CaY4 (I4/m)

CaY4 was derived from LaY4 (I4/m) by replacing La by Ca.

We optimised the atoms and lattice with plane-wave r2SCAN, keeping the symmetry. For comparison we relaxed it with PBEsol.

Computing times, on virtual CPUs of a shared AMD EPYC server
Method | k-points | One run
r2SCAN | 8×8×8 | 51 s on 1 CPU
PBEsol | 8×8×8 | 24 s on 1 CPU
r2SCAN+SOC | 8×8×8 | 53 s on 2 CPUs
HSE06 | 7×7×7 | 41 s on 6 CPUs
One run is the wall time to compute the 5-atom cell from scratch, at fixed geometry with those k-points, plus any analysis of its bands, orbitals and charges, which differs between methods.

The plasma energy is the unscreened one, from the bands' slopes on the Fermi surface, which was sampled on a fine grid of its own, and not on the k-mesh. It is not the plasmon's energy, which is shifted by transitions between bands. Among metals that have been measured, Drude fits to optical data mostly come within 10% of such values for simple and noble metals. They are up to about 40% lower for transition metals and their compounds, and lower still for strongly correlated ones. The mean over directions is a root mean square. The resistivity is only the part that phonons cause in a perfect, ordered crystal, by the Boltzmann equation with harmonic phonons and no thermal expansion. In tests, half of 74 compounds measured 1.1 to 2 times r2SCAN's value, or 1.2 to 2.1 times PBEsol's, in part from their defects. A quarter measured more, carbides often several times as much, and a few about a third less than was computed. With a mean free path under about 3 nm a real metal's resistivity begins to saturate. That is left out, and may be why PBEsol puts titanium's and vanadium's about 25% high. Vanadium's is 60% high in r2SCAN, which makes its coupling too strong. The mean over directions is the inverse of the mean conductivity, and is near a polycrystal's value.

The crystal is tetragonal (I4/m). Its primitive cell in fractional coordinates:
a, b, c = 6.315, 6.315, 6.315 Å; α, β, γ = 99.95°, 99.95°, 130.88°
Y 0.1918 0.4026 0.5945
Y 0.8082 0.5974 0.4055
Y 0.5974 0.1918 0.7892
Y 0.4026 0.8082 0.2108
Ca 0 0 0

At 0 K, r2SCAN finds no imaginary vibration in a supercell of 40 atoms. In r2SCAN it is unstable against its elements.

Property | r2SCAN | PBEsol
Formation energy (eV/atom) | 0.120 | 0.095
Volume per atom (Å³) | 34.63 | 32.04
Resistivity from phonons at 300 K (mean over directions), in μΩ cm | n/a | 60
Drude plasma energy (mean over directions), in eV | 2.90 | 3.25

It has no band gap in r2SCAN, and the states at the Fermi level are mainly Y d. It has none in HSE06 either.